Relaxed structures: Si8Ge7C

Biaxial strain was applied to Si8Ge7C in the (001) plane. Positive strain is tensile. The atoms and the rest of the lattice relaxed, so that the only stress is the imposed one.

Si8Ge7C (F-43m), relaxed in PBEsol (GPAW):
{"group": "F-43m", "cell": {"a": 10.821}, "sites": [["C", "4b", 0, 0, 0.5], ["Ge", "4a", 0, 0, 0], ["Ge", "24g", 0.0015, 0.25, 0.75], ["Si", "16e", 0.1105, 0.1105, 0.6105], ["Si", "16e", 0.1257, 0.1257, 0.1257]]}

Si8Ge7C (F-43m), -1% biaxial strain in the (001) plane, relaxed in PBEsol (GPAW):
{"group": "I-4m2", "cell": {"a": 7.575, "c": 10.913}, "sites": [["C", "2b", 0, 0, 0.5], ["Ge", "2a", 0, 0, 0], ["Ge", "4f", 0, 0.5, 0.0014], ["Ge", "8h", 0.248, 0.252, 0.25], ["Si", "8i", 0, 0.221, 0.3897], ["Si", "8i", 0, 0.2512, 0.874]]}

Si8Ge7C (F-43m), +1% biaxial strain in the (001) plane, relaxed in PBEsol (GPAW):
{"group": "I-4m2", "cell": {"a": 7.728, "c": 10.728}, "sites": [["C", "2b", 0, 0, 0.5], ["Ge", "2a", 0, 0, 0], ["Ge", "4f", 0, 0.5, 0.0018], ["Ge", "8h", 0.2489, 0.2511, 0.25], ["Si", "8i", 0, 0.2209, 0.3893], ["Si", "8i", 0, 0.2516, 0.8746]]}

Si8Ge7C (F-43m), +2% biaxial strain in the (001) plane, relaxed in PBEsol (GPAW):
{"group": "I-4m2", "cell": {"a": 7.805, "c": 10.635}, "sites": [["C", "2b", 0, 0, 0.5], ["Ge", "2a", 0, 0, 0], ["Ge", "4f", 0, 0.5, 0.002], ["Ge", "8h", 0.2493, 0.2507, 0.25], ["Si", "8i", 0, 0.2208, 0.3892], ["Si", "8i", 0, 0.2518, 0.8749]]}

Si8Ge7C (F-43m), +2% biaxial strain in the (001) plane, other dimensions held, relaxed in PBEsol (GPAW):
{"group": "I-4m2", "cell": {"a": 7.805, "c": 10.821}, "sites": [["C", "2b", 0, 0, 0.5], ["Ge", "2a", 0, 0, 0], ["Ge", "4f", 0, 0.5, 0.0011], ["Ge", "8h", 0.2495, 0.2505, 0.25], ["Si", "8i", 0, 0.2212, 0.3892], ["Si", "8i", 0, 0.2514, 0.8746]]}
